Computed properties of NbVMo (P3m1)

NbVMo was derived from NbWMo (P3m1) by replacing W by V.

r2SCAN: meta-GGA DFT (our DFT code), gave the structure
HSE06: hybrid DFT (our DFT code), relaxed for itself

Computing times, on virtual CPUs of a shared Intel Xeon server
Method | k-points | One run
r2SCAN (our DFT code) | 9×9×13 | 51 s on 1 CPU
MS-PBEl (VASP) | 9×9×13 | not given
r2SCAN+SOC (our DFT code) | 9×9×13 | 1.8 min on 1 CPU
HSE06 (our DFT code) | 7×7×11 | 60 s on 2 CPUs
RPA@r2SCAN (VASP) | n/a | not given
One run is the wall time to compute the 3-atom cell from scratch, at fixed geometry with those k-points, plus any analysis of its bands, orbitals and charges, which differs between methods. The RPA's time for a cell covers about twenty starts of its program, on the primitive cell and several k-meshes, which count as one run.

The plasma energy is the unscreened one, from the bands' slopes on the Fermi surface, which was sampled on a fine grid of its own, and not on the k-mesh. It is not the plasmon's energy, which is shifted by transitions between bands. Among metals that have been measured, Drude fits to optical data mostly come within 10% of such values for simple and noble metals. They are up to about 40% lower for transition metals and their compounds, and lower still for strongly correlated ones. The mean over directions is a root mean square. The resistivity is only the part that phonons cause in a perfect, ordered crystal, by the Boltzmann equation with harmonic phonons and no thermal expansion. In tests, half of 74 compounds measured 1.1 to 2 times r2SCAN's value, or 1.2 to 2.1 times PBEsol's, in part from their defects. A quarter measured more, carbides often several times as much, and a few about a third less than was computed. The mean over directions is the inverse of the mean conductivity, and is near a polycrystal's value. HSE06 tends to make a metal's bands too wide and its moments too large, so a GGA is often nearer to measurement.

data_NbVMo
_symmetry_space_group_name_H-M 'P3m1'
_symmetry_Int_Tables_number 156
_cell_length_a 4.379
_cell_length_b 4.379
_cell_length_c 2.819
_cell_angle_alpha 90
_cell_angle_beta 90
_cell_angle_gamma 120
loop_
_atom_site_label
_atom_site_fract_x
_atom_site_fract_y
_atom_site_fract_z
Nb1 0 0 0.9945
Mo1 0.6667 0.3333 0.6696
V1 0.3333 0.6667 0.3529

At 0 K, r2SCAN finds no imaginary vibration in a supercell of 135 atoms. The RPA's numerical error is about 5 meV per atom in a crystal with a clear gap and 15 in one without, or at times three times that, so it doesn't resolve smaller differences. In RPA@r2SCAN (VASP), at the r2SCAN geometry, this crystal's formation energy from the elements is −0.052 eV/atom.

Property | Method and value
Formation energy (eV/atom) | r2SCAN gives −0.043, HSE06 gives −0.046
Volume per atom (Å³) | r2SCAN gives 15.60, HSE06 gives 15.42
Resistivity from phonons at 300 K (mean over directions), in μΩ cm | r2SCAN gives 14.20
Drude plasma energy (mean over directions), in eV | r2SCAN gives 6.78

It has no band gap in r2SCAN, and the states at the Fermi level are mainly V d and Nb d. It has none in HSE06 either.

A sample of this composition has been made, with a cell that fits Im-3m (Feng et al., 2022).